Relaxed structures: Li2GeMoS6

In Li2GeMoS6, every Mo atom was replaced by Cr or W. Each began in the structure of Li2GeMoS6, and the atoms and the lattice relaxed within its symmetry.

Li2GeCrS6 (R3), held on the lattice of Li2GeMoS6, relaxed in PBEsol (VASP) (doubtful):
{"group": "R3", "cell": {"a": 6.145, "c": 17.155}, "sites": [["Cr", "3a", 0, 0, 0.3529], ["Ge", "3a", 0, 0, 0.645], ["Li", "3a", 0, 0, 0.1413], ["Li", "3a", 0, 0, 0.8703], ["S", "9b", 0.0291, 0.2971, 0.2549], ["S", "9b", 0.0513, 0.7155, 0.4086]]}
